Relaxed structures: Ni3C

The crystal structure of Ni3C was changed from R-3c to P6322 or Pnma. The composition was held, and the atoms and the lattice relaxed within each structure's symmetry.

Ni3C (Pnma), relaxed in r2SCAN (VASP):
{"group": "Pnma", "cell": {"a": 4.899, "b": 6.711, "c": 4.431}, "sites": [["C", "4c", 0.1185, 0.75, 0.4457], ["Ni", "4c", 0.0417, 0.25, 0.1637], ["Ni", "8d", 0.1738, 0.0723, 0.6778]]}

Ni3C (Pnma), relaxed in PBEsol (Quantum ESPRESSO):
{"group": "Pnma", "cell": {"a": 4.884, "b": 6.675, "c": 4.403}, "sites": [["C", "4c", 0.1185, 0.75, 0.4459], ["Ni", "4c", 0.0411, 0.25, 0.1614], ["Ni", "8d", 0.1741, 0.0719, 0.6768]]}
